Relaxed structures: CaCr2HfO6

In CaCr2HfO6, one Cr atom in 8 (site 1 of 2) was replaced by Mn, Ni or Sn. All runs used one cell of 40 atoms, in which the atoms and the lattice relaxed.

CaCr2HfO6 (R3), spin-polarized, relaxed in r2SCAN:
{"group": "R3", "cell": {"a": 5.283, "c": 13.685}, "sites": [["Ca", "3a", 0, 0, 0.9967], ["Cr", "3a", 0, 0, 0.2204], ["Cr", "3a", 0, 0, 0.7224], ["Hf", "3a", 0, 0, 0.5131], ["O", "9b", 0.0404, 0.3404, 0.7986], ["O", "9b", 0.0908, 0.736, 0.2925]]}

CaCr2HfO6 (R3), spin-polarized, relaxed in PBEsol:
{"group": "R3", "cell": {"a": 5.25, "c": 13.556}, "sites": [["Ca", "3a", 0, 0, 0.0034], ["Cr", "3a", 0, 0, 0.2781], ["Cr", "3a", 0, 0, 0.7795], ["Hf", "3a", 0, 0, 0.488], ["O", "9b", 0.0066, 0.3765, 0.5347], ["O", "9b", 0.0201, 0.5953, 0.0404]]}

Mn substituting for Cr (site 1 of 2) in CaCr2HfO6 (R3), 1 in 8, spin-polarized, relaxed in r2SCAN:
40
Lattice="-5.3253 -3.0936 4.5992 5.2622 -3.0408 4.5616 0.0141 6.0823 4.5458" pbc="T T T"
Ca 0.013 -0.006 0.019
O 1.681 0.195 2.74
O -0.695 -1.572 2.765
O -1.013 1.358 2.765
Cr -0.014 -0.016 3.799
Ca -0.035 -3.052 4.606
Ca -2.677 1.496 4.618
Ca 2.628 1.513 4.586
O -2.226 -3.19 5.138
O 3.119 -3.149 5.147
O -4.298 -1.144 5.12
O 0.996 -1.126 5.115
O -1.486 -0.35 5.123
O 3.809 -0.33 5.102
O 0.451 1.399 5.126
O 1.196 4.229 5.101
O -1.647 3.409 5.15
Cr -2.671 -1.557 6.114
Cr 2.625 -1.535 6.111
Cr -0.001 3.024 6.103
Hf -0.018 -0.032 6.664
O -0.732 -4.661 7.322
O 1.647 -2.866 7.329
O -1.04 -1.712 7.322
O -3.355 -0.076 7.327
O 1.925 -0.057 7.328
O -0.964 1.676 7.326
O -3.677 2.853 7.304
O 1.651 2.888 7.303
O 4.328 1.61 7.384
Cr -0.046 -3.082 8.374
Cr -2.668 1.481 8.357
Cr 2.642 1.503 8.368
O 0.383 -1.641 9.708
O -1.658 0.351 9.698
O 1.206 1.243 9.659
Mn -0.054 -0.022 10.648
Hf -2.696 1.471 11.239
Hf 2.615 1.504 11.214
Hf -0.067 -3.112 11.26

Mn substituting for Cr (site 1 of 2) in CaCr2HfO6 (R3), 1 in 8, spin-polarized, relaxed in PBEsol:
40
Lattice="-5.2861 -3.066 4.5495 5.2363 -3.0239 4.5203 0.0116 6.0458 4.5058" pbc="T T T"
Ca 0.012 -0.005 0.017
O -0.671 -1.559 2.738
O 1.663 0.207 2.716
O -1.015 1.336 2.739
Cr -0.011 -0.014 3.771
Ca 2.618 1.505 4.549
Ca -0.025 -3.036 4.566
Ca -2.659 1.491 4.575
O 3.787 -0.34 5.05
O -2.21 -3.153 5.082
O 3.096 -3.125 5.088
O -4.257 -1.128 5.062
O 1.003 -1.115 5.06
O -1.475 -0.35 5.068
O 0.446 1.401 5.07
O -1.627 3.397 5.093
O 1.182 4.201 5.053
Cr 0.002 3.008 6.046
Cr -2.65 -1.541 6.053
Cr 2.613 -1.525 6.052
Hf -0.013 -0.027 6.614
O -0.705 -4.619 7.248
O -3.647 2.829 7.239
O 1.638 2.855 7.238
O 1.633 -2.836 7.254
O -1.034 -1.709 7.252
O -3.316 -0.064 7.254
O 1.936 -0.051 7.256
O 4.298 1.62 7.306
O -0.961 1.682 7.256
Cr -0.04 -3.059 8.298
Cr -2.646 1.48 8.287
Cr 2.631 1.495 8.296
O 0.383 -1.626 9.602
O -1.64 0.367 9.593
O 1.199 1.216 9.566
Mn -0.043 -0.019 10.544
Hf -2.672 1.473 11.146
Hf 2.61 1.496 11.128
Hf -0.053 -3.089 11.161

Ni substituting for Cr (site 1 of 2) in CaCr2HfO6 (R3), 1 in 8, spin-polarized, relaxed in r2SCAN:
{"group": "R3", "cell": {"a": 10.581, "c": 13.617}, "sites": [["Ca", "3a", 0, 0, 0.9964], ["Ca", "9b", 0.1669, 0.8321, 0.339], ["Cr", "3a", 0, 0, 0.2772], ["Cr", "9b", 0.0001, 0.4991, 0.2775], ["Cr", "9b", 0.0004, 0.5, 0.7795], ["Hf", "3a", 0, 0, 0.4871], ["Hf", "9b", 0.1658, 0.8323, 0.8212], ["Ni", "3a", 0, 0, 0.7736], ["O", "9b", 0.02, 0.3523, 0.2013], ["O", "9b", 0.0218, 0.8503, 0.2024], ["O", "9b", 0.0456, 0.6773, 0.708], ["O", "9b", 0.0498, 0.1845, 0.706], ["O", "9b", 0.1337, 0.457, 0.7072], ["O", "9b", 0.1504, 0.6701, 0.2019], ["O", "9b", 0.1561, 0.0344, 0.374], ["O", "9b", 0.1705, 0.1524, 0.8694]]}

Ni substituting for Cr (site 1 of 2) in CaCr2HfO6 (R3), 1 in 8, spin-polarized, relaxed in PBEsol:
{"group": "R3", "cell": {"a": 10.516, "c": 13.495}, "sites": [["Ca", "3a", 0, 0, 0.9961], ["Ca", "9b", 0.1667, 0.8323, 0.3392], ["Cr", "3a", 0, 0, 0.2775], ["Cr", "9b", 0.0001, 0.4996, 0.2778], ["Cr", "9b", 0.0007, 0.5005, 0.7794], ["Hf", "3a", 0, 0, 0.4883], ["Hf", "9b", 0.0006, 0.5001, 0.4887], ["Ni", "3a", 0, 0, 0.7744], ["O", "9b", 0.0227, 0.3539, 0.2012], ["O", "9b", 0.0228, 0.8519, 0.2019], ["O", "9b", 0.046, 0.6769, 0.7078], ["O", "9b", 0.0491, 0.1847, 0.7062], ["O", "9b", 0.1323, 0.4572, 0.7063], ["O", "9b", 0.1487, 0.6698, 0.2018], ["O", "9b", 0.157, 0.0363, 0.3736], ["O", "9b", 0.1707, 0.1514, 0.8694]]}

Sn substituting for Cr (site 1 of 2) in CaCr2HfO6 (R3), 1 in 8, spin-polarized, relaxed in r2SCAN:
{"group": "R3", "cell": {"a": 10.646, "c": 13.907}, "sites": [["Ca", "3a", 0, 0, 0.0066], ["Ca", "9b", 0.0059, 0.5037, 0.9984], ["Cr", "3a", 0, 0, 0.2779], ["Cr", "9b", 0.1665, 0.8315, 0.1127], ["Cr", "9b", 0.167, 0.3345, 0.6102], ["Hf", "3a", 0, 0, 0.4846], ["Hf", "9b", 0.1695, 0.3435, 0.8188], ["O", "9b", 0.0206, 0.3492, 0.2011], ["O", "9b", 0.0228, 0.853, 0.2005], ["O", "9b", 0.0403, 0.1818, 0.7085], ["O", "9b", 0.0441, 0.6794, 0.7099], ["O", "9b", 0.1327, 0.4568, 0.7082], ["O", "9b", 0.1529, 0.6708, 0.2018], ["O", "9b", 0.1566, 0.037, 0.3737], ["O", "9b", 0.1588, 0.1555, 0.8722], ["Sn", "3a", 0, 0, 0.7799]]}

Sn substituting for Cr (site 1 of 2) in CaCr2HfO6 (R3), 1 in 8, spin-polarized, relaxed in PBEsol:
{"group": "R3", "cell": {"a": 10.585, "c": 13.767}, "sites": [["Ca", "3a", 0, 0, 0.0068], ["Ca", "9b", 0.0068, 0.5042, 0.9986], ["Cr", "3a", 0, 0, 0.2783], ["Cr", "9b", 0.1666, 0.832, 0.6106], ["Cr", "9b", 0.1667, 0.8318, 0.1127], ["Hf", "3a", 0, 0, 0.4852], ["Hf", "9b", 0.1702, 0.3457, 0.82], ["O", "9b", 0.0218, 0.3517, 0.2011], ["O", "9b", 0.0255, 0.856, 0.2004], ["O", "9b", 0.0411, 0.1839, 0.7078], ["O", "9b", 0.0442, 0.6787, 0.7096], ["O", "9b", 0.1326, 0.4571, 0.7077], ["O", "9b", 0.1517, 0.6708, 0.2021], ["O", "9b", 0.1575, 0.0386, 0.3728], ["O", "9b", 0.1606, 0.1561, 0.8724], ["Sn", "3a", 0, 0, 0.7791]]}
